Relaxed structures: In6Al2P7Sb

One point defect at a time was put into In6Al2P7Sb: P-on-In antisite (site 4 of 6); Sb-on-In antisite (site 4 of 6); In vacancy (site 6 of 6). The perfect cell has 48 atoms. Its lattice was held, and the atoms relaxed.

In6Al2P7Sb (R3m), relaxed in r2SCAN:
{"group": "R3m", "cell": {"a": 4.149, "c": 81.907}, "sites": [["Al", "3a", 0, 0, 0.5041], ["Al", "3a", 0, 0, 0.6248], ["In", "3a", 0, 0, 0.1228], ["In", "3a", 0, 0, 0.2521], ["In", "3a", 0, 0, 0.3729], ["In", "3a", 0, 0, 0.748], ["In", "3a", 0, 0, 0.8769], ["In", "3a", 0, 0, 0.9977], ["P", "3a", 0, 0, 0.092], ["P", "3a", 0, 0, 0.2209], ["P", "3a", 0, 0, 0.3417], ["P", "3a", 0, 0, 0.596], ["P", "3a", 0, 0, 0.7168], ["P", "3a", 0, 0, 0.8455], ["P", "3a", 0, 0, 0.9663], ["Sb", "3a", 0, 0, 0.4717]]}

In6Al2P7Sb (R3m), relaxed in PBEsol:
{"group": "R3m", "cell": {"a": 4.131, "c": 81.564}, "sites": [["Al", "3a", 0, 0, 0.3751], ["Al", "3a", 0, 0, 0.4958], ["In", "3a", 0, 0, 0.0023], ["In", "3a", 0, 0, 0.1231], ["In", "3a", 0, 0, 0.2521], ["In", "3a", 0, 0, 0.6272], ["In", "3a", 0, 0, 0.7479], ["In", "3a", 0, 0, 0.8773], ["P", "3a", 0, 0, 0.0337], ["P", "3a", 0, 0, 0.1545], ["P", "3a", 0, 0, 0.2832], ["P", "3a", 0, 0, 0.4041], ["P", "3a", 0, 0, 0.6584], ["P", "3a", 0, 0, 0.7791], ["P", "3a", 0, 0, 0.9081], ["Sb", "3a", 0, 0, 0.5283]]}

In6Al2P7Sb (R3m), relaxed in r2SCAN+D3(BJ)-ATM:
{"group": "R3m", "cell": {"a": 4.133, "c": 81.61}, "sites": [["Al", "3a", 0, 0, 0.3752], ["Al", "3a", 0, 0, 0.496], ["In", "3a", 0, 0, 0.0023], ["In", "3a", 0, 0, 0.1231], ["In", "3a", 0, 0, 0.252], ["In", "3a", 0, 0, 0.6271], ["In", "3a", 0, 0, 0.748], ["In", "3a", 0, 0, 0.8772], ["P", "3a", 0, 0, 0.0337], ["P", "3a", 0, 0, 0.1546], ["P", "3a", 0, 0, 0.2832], ["P", "3a", 0, 0, 0.404], ["P", "3a", 0, 0, 0.6583], ["P", "3a", 0, 0, 0.7791], ["P", "3a", 0, 0, 0.908], ["Sb", "3a", 0, 0, 0.5283]]}

A neutral P-on-In antisite (site 4 of 6) in In6Al2P7Sb (R3m), 48-atom cell, relaxed in r2SCAN:
48
Lattice="-6.2235 -3.5931 0 -6.2235 3.5931 0 2.0745 -1.1977 -27.3024" pbc="T T T"
In -6.225 -1.196 -27.101
In -2.077 -1.196 -27.087
In -4.151 2.397 -27.101
P -6.224 -1.197 -24.525
P -2.075 -1.197 -24.515
P -4.149 2.395 -24.525
Al -8.298 -2.394 -23.875
Al -4.15 -2.396 -23.875
Al -6.223 1.198 -23.875
P -8.296 -2.395 -21.512
P -4.149 -2.398 -21.512
P -6.223 1.197 -21.512
In -8.297 0 -20.663
In -4.147 -0.001 -20.67
In 0.001 -0.001 -20.663
P -8.296 -0.001 -18.108
P -4.146 -0.002 -18.116
P 0.002 -0.001 -18.108
In -6.218 -1.197 -17.259
In -2.074 -1.198 -17.258
In -4.147 2.391 -17.259
P -6.215 -1.198 -14.678
P -2.073 -1.199 -14.676
P -4.145 2.389 -14.678
Al -4.145 -2.396 -14.047
Al -6.216 1.193 -14.043
Al -2.072 1.194 -14.047
Sb -4.144 -2.308 -11.378
Sb -6.138 1.148 -11.372
Sb -2.148 1.149 -11.378
P -4.141 -0.005 -10.391
In -6.218 -3.594 -9.984
In -8.294 -0.004 -9.984
P -6.229 -3.589 -7.463
P -8.304 0.003 -7.463
P -4.158 0.005 -7.512
In -6.171 -1.16 -6.604
In -2.142 -1.159 -6.61
In -4.156 2.331 -6.604
P -10.376 -1.175 -4.051
P -6.245 -1.206 -4.051
P -2.062 -1.205 -4.055
In -4.152 -2.377 -3.203
In -6.215 1.193 -3.204
In -2.092 1.192 -3.203
P -4.151 -2.389 -0.647
P -6.222 1.197 -0.648
P -2.081 1.196 -0.647

A neutral P-on-In antisite (site 4 of 6) in In6Al2P7Sb (R3m), 48-atom cell, relaxed in PBEsol:
48
Lattice="-6.1967 -3.5777 0 -6.1967 3.5777 0 2.0656 -1.1926 -27.188" pbc="T T T"
In -6.198 -1.192 -26.992
In -2.068 -1.191 -26.979
In -4.133 2.386 -26.992
P -6.197 -1.192 -24.428
P -2.066 -1.192 -24.419
P -4.132 2.385 -24.428
Al -8.262 -2.383 -23.78
Al -4.133 -2.386 -23.78
Al -6.197 1.193 -23.78
P -8.26 -2.384 -21.42
P -4.131 -2.387 -21.42
P -6.196 1.192 -21.419
In -8.261 0 -20.569
In -4.13 -0.001 -20.576
In 0.001 -0.001 -20.569
P -8.261 -0.001 -18.025
P -4.129 -0.001 -18.033
P 0.001 -0.001 -18.025
In -6.193 -1.192 -17.173
In -2.066 -1.192 -17.172
In -4.13 2.381 -17.173
P -6.192 -1.194 -14.602
P -2.061 -1.195 -14.6
P -4.127 2.382 -14.602
Al -4.127 -2.378 -13.98
Al -6.183 1.185 -13.976
Al -2.069 1.186 -13.98
Sb -4.126 -2.279 -11.314
Sb -6.097 1.135 -11.307
Sb -2.155 1.135 -11.314
P -4.124 -0.004 -10.23
In -6.192 -3.578 -9.959
In -8.26 -0.004 -9.959
P -4.139 0.005 -7.527
P -8.268 0.003 -7.442
P -0.005 0.004 -7.442
In -6.152 -1.16 -6.594
In -2.123 -1.159 -6.598
In -4.137 2.33 -6.594
P -10.331 -1.176 -4.052
P -6.212 -1.198 -4.052
P -2.057 -1.198 -4.056
In -4.134 -2.371 -3.2
In -6.19 1.189 -3.202
In -2.079 1.188 -3.2
P -4.133 -2.38 -0.656
P -6.196 1.192 -0.657
P -2.071 1.191 -0.656

A neutral P-on-In antisite (site 4 of 6) in In6Al2P7Sb (R3m), 48-atom cell, relaxed in r2SCAN+D3(BJ)-ATM:
48
Lattice="-6.1998 -3.5795 0 -6.1998 3.5795 0 2.0666 -1.1932 -27.2035" pbc="T T T"
In -6.202 -1.192 -27.002
In -2.069 -1.192 -26.987
In -4.135 2.387 -27.002
P -6.2 -1.193 -24.435
P -2.067 -1.193 -24.424
P -4.134 2.386 -24.435
Al -8.266 -2.385 -23.79
Al -4.135 -2.387 -23.79
Al -6.2 1.193 -23.79
P -8.264 -2.385 -21.434
P -4.133 -2.389 -21.434
P -6.199 1.193 -21.434
In -8.265 0 -20.587
In -4.131 -0.001 -20.594
In 0.001 -0.001 -20.587
P -8.264 -0.001 -18.041
P -4.13 -0.002 -18.049
P 0.002 -0.001 -18.041
In -6.195 -1.193 -17.194
In -2.066 -1.193 -17.192
In -4.131 2.382 -17.194
P -6.192 -1.193 -14.621
P -2.065 -1.194 -14.619
P -4.129 2.379 -14.621
Al -4.129 -2.387 -13.997
Al -6.192 1.189 -13.993
Al -2.064 1.19 -13.997
Sb -4.127 -2.3 -11.339
Sb -6.114 1.144 -11.332
Sb -2.139 1.145 -11.339
P -4.124 -0.005 -10.347
In -6.194 -3.581 -9.948
In -8.263 -0.005 -9.948
P -4.144 0.006 -7.495
P -6.206 -3.575 -7.436
P -8.274 0.003 -7.436
In -6.148 -1.155 -6.582
In -2.135 -1.154 -6.588
In -4.141 2.322 -6.582
P -10.337 -1.171 -4.038
P -6.221 -1.201 -4.038
P -2.054 -1.2 -4.042
In -4.137 -2.368 -3.191
In -6.191 1.188 -3.193
In -2.084 1.187 -3.191
P -4.135 -2.38 -0.645
P -6.198 1.192 -0.646
P -2.073 1.192 -0.645

A neutral Sb-on-In antisite (site 4 of 6) in In6Al2P7Sb (R3m), 48-atom cell, relaxed in r2SCAN:
48
Lattice="-6.2235 -3.5931 0 -6.2235 3.5931 0 2.0745 -1.1977 -27.3024" pbc="T T T"
In -6.225 -1.196 -27.096
In -2.077 -1.196 -27.066
In -4.151 2.396 -27.096
P -6.223 -1.197 -24.528
P -2.076 -1.197 -24.508
P -4.15 2.395 -24.528
Al -8.297 -2.392 -23.88
Al -4.151 -2.398 -23.88
Al -6.223 1.198 -23.879
P -8.294 -2.393 -21.526
P -4.149 -2.4 -21.526
P -6.223 1.198 -21.525
In -8.297 0 -20.679
In -4.146 -0.002 -20.696
In 0 -0.001 -20.679
P -4.145 -0.002 -18.155
P -8.296 -0.001 -18.132
P 0.002 -0.001 -18.132
In -6.214 -1.194 -17.294
In -2.078 -1.196 -17.29
In -4.147 2.385 -17.294
P -6.207 -1.195 -14.722
P -2.076 -1.197 -14.717
P -4.143 2.38 -14.722
Al -8.287 -2.395 -14.102
Al -4.143 -2.405 -14.102
Al -6.22 1.196 -14.093
Sb -8.271 -2.389 -11.45
Sb -4.141 -2.422 -11.45
Sb -6.226 1.199 -11.433
Sb -4.13 -0.011 -10.064
In -6.216 -3.594 -10.05
In -8.293 -0.006 -10.05
P -6.234 -3.586 -7.51
P -8.31 0.006 -7.51
P -4.166 0.01 -7.197
In -10.384 -1.175 -6.561
In -6.249 -1.199 -6.561
In -2.076 -1.197 -6.567
P -10.377 -1.157 -4.018
P -6.261 -1.214 -4.018
P -2.049 -1.212 -4.023
In -4.153 -2.366 -3.176
In -6.207 1.188 -3.179
In -2.102 1.187 -3.176
P -4.151 -2.383 -0.631
P -6.217 1.194 -0.633
P -2.086 1.194 -0.631

A neutral Sb-on-In antisite (site 4 of 6) in In6Al2P7Sb (R3m), 48-atom cell, relaxed in PBEsol:
48
Lattice="-6.1967 -3.5777 0 -6.1967 3.5777 0 2.0656 -1.1926 -27.188" pbc="T T T"
In -6.197 -1.192 -26.981
In -2.068 -1.191 -26.951
In -4.132 2.385 -26.981
P -6.196 -1.192 -24.426
P -2.067 -1.192 -24.405
P -4.132 2.384 -24.426
Al -8.261 -2.381 -23.785
Al -4.134 -2.388 -23.785
Al -6.197 1.192 -23.784
P -8.258 -2.382 -21.433
P -4.132 -2.39 -21.433
P -6.197 1.193 -21.433
In -8.261 0.001 -20.587
In -4.129 -0.001 -20.608
In 0 -0.001 -20.587
P -8.262 0 -18.053
P -4.129 -0.001 -18.079
P 0 -0.001 -18.053
In -6.187 -1.188 -17.216
In -2.072 -1.189 -17.213
In -4.131 2.375 -17.216
P -6.184 -1.19 -14.654
P -2.068 -1.191 -14.65
P -4.127 2.373 -14.654
Al -8.257 -2.386 -14.047
Al -4.127 -2.39 -14.047
Al -6.192 1.19 -14.041
Sb -8.235 -2.374 -11.399
Sb -4.127 -2.414 -11.399
Sb -6.211 1.201 -11.389
In -6.193 -3.577 -9.999
In -8.26 -0.004 -9.999
Sb -4.121 -0.006 -10.013
P -8.269 0.003 -7.47
P -0.006 0.004 -7.47
P -4.141 0.006 -7.212
In -10.335 -1.172 -6.536
In -6.218 -1.197 -6.536
In -2.06 -1.196 -6.54
P -10.33 -1.159 -4.007
P -6.227 -1.207 -4.007
P -2.042 -1.206 -4.01
In -4.133 -2.36 -3.164
In -6.18 1.183 -3.166
In -2.088 1.182 -3.164
P -4.132 -2.374 -0.631
P -6.19 1.189 -0.633
P -2.076 1.188 -0.631

A neutral Sb-on-In antisite (site 4 of 6) in In6Al2P7Sb (R3m), 48-atom cell, relaxed in r2SCAN+D3(BJ)-ATM:
48
Lattice="-6.1998 -3.5795 0 -6.1998 3.5795 0 2.0666 -1.1932 -27.2035" pbc="T T T"
In 1.993 -1.153 -27.002
In -6.272 -1.149 -27.002
In -2.15 -1.145 -26.976
P -6.214 -1.184 -24.442
P -2.085 -1.183 -24.423
P -4.149 2.394 -24.442
Al -8.274 -2.377 -23.797
Al -4.145 -2.384 -23.797
Al -6.208 1.198 -23.795
P -8.239 -2.394 -21.449
P -4.112 -2.406 -21.449
P -6.174 1.178 -21.444
In -8.239 -0.013 -20.598
In -4.097 -0.021 -20.614
In 0.025 -0.017 -20.598
P -6.113 -3.624 -18.06
P -8.184 -0.053 -18.06
P -4.021 -0.065 -18.08
In -1.956 -1.257 -17.188
In -6.095 -1.227 -17.231
In -4.051 2.313 -17.231
P -6.048 -1.255 -14.672
P -4.004 2.285 -14.672
P -1.909 -1.284 -14.613
Al -8.116 -2.452 -14.077
Al -4.001 -2.484 -14.077
Al -6.029 1.095 -13.928
Sb -8.051 -2.455 -11.469
Sb -3.966 -2.538 -11.469
Sb -5.959 1.054 -11.193
In -6.04 -3.621 -9.991
Sb -3.787 -0.2 -9.984
In -8.15 -0.117 -9.991
P -6.411 -3.434 -7.49
P -8.498 0.11 -7.49
P -4.442 0.178 -7.286
In -2.326 -1.043 -6.635
In -6.452 -1.062 -6.52
In -10.573 -1.04 -6.52
P -2.191 -1.121 -4.081
P -10.464 -1.078 -3.994
P -6.365 -1.137 -3.994
In -4.254 -2.279 -3.168
In -2.22 1.244 -3.168
In -6.332 1.269 -3.201
P -6.279 1.239 -0.656
P -4.21 -2.328 -0.632
P -2.155 1.231 -0.632

A neutral In vacancy (site 6 of 6) in In6Al2P7Sb (R3m), 48-atom cell, spin-polarized, relaxed in r2SCAN:
47
Lattice="-6.2235 -3.5931 0 -6.2235 3.5931 0 2.0745 -1.1977 -27.3024" pbc="T T T"
In -6.223 -1.157 -27.203
In -2.109 -1.218 -27.203
In -4.113 2.375 -27.203
P -6.224 -1.198 -24.595
P -2.074 -1.197 -24.595
P -4.149 2.396 -24.595
Al -4.15 -2.396 -23.939
Al -6.224 1.199 -23.939
Al -2.073 1.197 -23.939
P -4.149 -2.395 -21.558
P -6.224 1.198 -21.558
P -2.075 1.198 -21.558
In -8.298 0 -20.697
In -4.149 0 -20.697
In 0 0 -20.696
P -8.299 0.001 -18.123
P -4.15 0 -18.123
P 0 0 -18.123
In -6.225 -1.198 -17.256
In -2.075 -1.197 -17.256
In -4.149 2.395 -17.256
P -6.225 -1.198 -14.658
P -2.075 -1.197 -14.658
P -4.149 2.395 -14.658
Al -4.149 -2.395 -13.997
Al -6.224 1.198 -13.997
Al -2.075 1.198 -13.99
Sb -4.149 -2.395 -11.317
Sb -6.223 1.198 -11.317
Sb -2.075 1.198 -11.304
In -8.298 0.006 -9.941
In -4.155 -0.003 -9.941
In 0.005 -0.003 -9.941
P -8.297 0.011 -7.451
P -4.158 -0.006 -7.451
P 0.011 -0.006 -7.451
In -6.239 -1.207 -6.49
In -2.074 -1.18 -6.49
In -4.132 2.386 -6.491
P -6.413 -1.308 -3.985
P -2.074 -0.979 -3.985
P -3.959 2.286 -3.985
In -4.148 -2.395 -3.366
In -6.223 1.197 -3.366
P -4.149 -2.396 -0.769
P -6.223 1.197 -0.769
P -2.074 1.197 -0.62

A neutral In vacancy (site 6 of 6) in In6Al2P7Sb (R3m), 48-atom cell, spin-polarized, relaxed in PBEsol (doubtful):
47
Lattice="-6.1967 -3.5777 0 -6.1967 3.5777 0 2.0656 -1.1926 -27.188" pbc="T T T"
In -6.197 -1.315 -27.135
In -1.96 -1.131 -27.135
In 1.96 -1.132 -27.136
P -6.198 -1.203 -24.531
P -2.057 -1.186 -24.531
P -4.142 2.391 -24.531
Al -4.131 -2.384 -23.882
Al -6.197 1.192 -23.882
Al -2.067 1.193 -23.881
P -4.128 -2.382 -21.492
P -6.197 1.188 -21.492
P -2.07 1.195 -21.491
In -8.263 0 -20.629
In -4.132 0 -20.629
In 0 0 -20.641
P -8.263 0.001 -18.056
P -4.132 0 -18.056
P 0 0 -18.064
In -6.198 -1.194 -17.193
In -2.065 -1.191 -17.193
In -4.132 2.386 -17.193
P -6.198 -1.193 -14.594
P -2.065 -1.191 -14.594
P -4.131 2.385 -14.594
Al -4.131 -2.385 -13.939
Al -6.197 1.193 -13.939
Al -2.066 1.193 -13.928
Sb -4.131 -2.385 -11.25
Sb -6.196 1.192 -11.25
Sb -2.065 1.192 -11.232
In -8.262 0.009 -9.854
In -4.138 -0.005 -9.854
In 0.009 -0.005 -9.854
P -8.261 0.008 -7.368
P -4.137 -0.005 -7.368
P 0.01 -0.006 -7.367
In -6.209 -1.202 -6.405
In -2.064 -1.177 -6.405
In -4.115 2.376 -6.404
P -6.426 -1.325 -3.9
P -2.065 -0.928 -3.9
P -3.904 2.254 -3.899
In -4.131 -2.384 -3.244
In -6.198 1.192 -3.244
P -2.066 1.193 -1.12
P -4.131 -2.385 -0.699
P -6.197 1.192 -0.699

A neutral In vacancy (site 6 of 6) in In6Al2P7Sb (R3m), 48-atom cell, spin-polarized, relaxed in r2SCAN+D3(BJ)-ATM:
47
Lattice="-6.1998 -3.5795 0 -6.1998 3.5795 0 2.0666 -1.1932 -27.2035" pbc="T T T"
In -6.2 -1.164 -27.114
In -2.092 -1.207 -27.114
In -4.108 2.372 -27.115
P -6.2 -1.196 -24.514
P -2.064 -1.192 -24.514
P -4.136 2.388 -24.514
Al -4.134 -2.387 -23.863
Al -6.2 1.194 -23.863
Al -2.066 1.193 -23.863
P -4.133 -2.386 -21.487
P -6.2 1.192 -21.487
P -2.068 1.194 -21.487
In -8.267 0 -20.626
In -4.134 0 -20.626
In 0 0 -20.628
P -8.267 0.001 -18.06
P -4.134 0 -18.06
P 0 0 -18.061
In -6.201 -1.194 -17.193
In -2.067 -1.192 -17.193
In -4.133 2.386 -17.193
P -6.201 -1.194 -14.603
P -2.067 -1.192 -14.603
P -4.133 2.386 -14.603
Al -4.133 -2.386 -13.947
Al -6.2 1.193 -13.947
Al -2.067 1.193 -13.938
Sb -4.133 -2.386 -11.276
Sb -6.2 1.193 -11.276
Sb -2.067 1.193 -11.26
In -8.266 0.008 -9.896
In -4.14 -0.004 -9.896
In 0.007 -0.004 -9.896
P -8.266 0.014 -7.413
P -4.145 -0.008 -7.413
P 0.014 -0.008 -7.413
In -6.218 -1.205 -6.452
In -2.066 -1.171 -6.452
In -4.113 2.375 -6.452
P -6.406 -1.314 -3.952
P -2.065 -0.954 -3.952
P -3.93 2.269 -3.952
In -4.131 -2.384 -3.348
In -6.201 1.19 -3.348
P -4.133 -2.386 -0.764
P -6.2 1.193 -0.764
P -2.067 1.194 -0.674
